Crystal record: Mo2Co (Fm-3m)

The starting structure is that of CoSi2 (Fm-3m), with Si replaced by Mo.

How was it computed?
PBEsol: plane-wave DFT (VASP), gave the structure
MACE-MPA-0: machine-learned potential, relaxed for itself
PBE: plane-wave DFT (Quantum ESPRESSO), relaxed for itself

Computing times, on virtual CPUs of a shared server
Method | k-points | One run
PBEsol (VASP) | 11×11×11 | not given
PBE (Quantum ESPRESSO) | 11×11×11 | 76 s on 1 CPU
r2SCAN (VASP) | 11×11×11 | not given
MACE-MPA-0 | n/a | under 1 s on 1 CPU
One run is the wall time to compute the 3-atom cell from scratch, at fixed geometry with those k-points, plus any analysis of its bands, orbitals and charges, which differs between methods.

A machine-learned potential finds that this structure, once disturbed, distorts and gains at least 80 meV per atom. The density of states is a broadened average over interpolated bands, and can be 20% or more from the value at the Fermi level itself. PBEsol: This metal's shear constants change too much with the k-mesh or smearing to give. The properties listed below are for a state with no moment on Co. The Fermi velocity is from interpolated bands, which at times puts it 10 to 20% too low.

Where are the atoms?
The crystal is cubic (Fm-3m). Its primitive cell in POSCAR format:
Mo2Co
1.0
0 2.8339 2.8339
2.8339 0 2.8339
2.8339 2.8339 0
Co Mo
1 2
Direct
0 0 0
0.75 0.75 0.75
0.25 0.25 0.25

What is known of its stability?
At 0 K, PBEsol finds it unstable against strain. In PBEsol it is unstable against its elements.

What does the calculation predict?
Method | Formation energy (eV/atom) | Volume per atom (Å³) | Density of states at E_F (states/eV per atom) | Mean Fermi velocity (10⁵ m/s)
PBEsol | 0.654 | 15.17 | 1.30 | 3.4
MACE-MPA-0 | 0.635 | 15.47 | n/a | n/a
PBE | n/a | 15.67 | 1.37 | 3.2

It has no band gap in PBEsol, and the states at the Fermi level are mainly Mo d and Co d. The force field EAM disagrees on the volume per atom, giving 17.12 Å³.